ZnAsP (Cm)

This crystal was derived from HgAsP (Cm) by replacing Hg by Zn.

How was it computed?
PBEsol: plane-wave DFT (our DFT code), gave the structure
r2SCAN: meta-GGA DFT (VASP), relaxed for itself
vdW-DF3-opt2: plane-wave DFT (Quantum ESPRESSO), relaxed for itself

Computing times, on virtual CPUs of a shared AMD EPYC server
Method | k-points | One run
PBEsol (our DFT code) | 13×13×6 | 38 s on 1 CPU
vdW-DF3-opt2 (Quantum ESPRESSO) | 13×13×6 | not given
r2SCAN (VASP) | 13×13×6 | not given
HISS (our DFT code) | 8×8×3 | 49 s on 1 CPU
HSE06 (VASP) | 8×8×3 | not given
One run is the wall time to compute the 3-atom cell from scratch, at fixed geometry with those k-points, plus any analysis of its bands, orbitals and charges, which differs between methods.

The cell's proportions changed by 39% as it relaxed. The relaxed crystal lies within 0.1 Å of the higher symmetry R3m. In a test of crystals so near a higher symmetry, about one in twenty had stopped over 1 meV per atom short of its minimum. PBEsol: This metal's shear constants change too much with the k-mesh or smearing to give. The formation energy's elemental references include orthorhombic P. vdW-DF3-opt2 is a nonlocal van der Waals functional of the third generation, whose exchange and kernel were fitted together to molecular dimers. The density of states is a broadened average over interpolated bands, and can be 20% or more from the value at the Fermi level itself.

Where are the atoms?
The crystal is monoclinic (Cm). Its primitive cell in fractional coordinates:
a, b, c = 3.451, 3.451, 5.364 Å; α, β, γ = 108.35°, 108.35°, 59.82°
P 0.4581 0.4581 0.3424
As 0.2215 0.2215 0.6412
Zn 0.0121 0.0121 0.0104

What does the calculation predict?
Property | Method and value
Formation energy (eV/atom) | PBEsol gives 0.158, r2SCAN gives 0.223, vdW-DF3-opt2 gives 0.178
Volume per atom (Å³) | PBEsol gives 17.15, r2SCAN gives 17.64, vdW-DF3-opt2 gives 17.91
Bulk modulus (GPa) | PBEsol gives 76
Density of states at E_F (states/eV per atom) | PBEsol gives 0.33, r2SCAN gives 0.32, vdW-DF3-opt2 gives 0.35
Highest phonon at Γ (cm⁻¹) | PBEsol gives 297

It has no band gap in PBEsol. The machine-learned potential MACE-MPA-0 has no result, as it relaxes the crystal to another structure.

What is known of its stability?
At 0 K, PBEsol finds no imaginary vibration at the zone centre. In PBEsol it is unstable against its elements.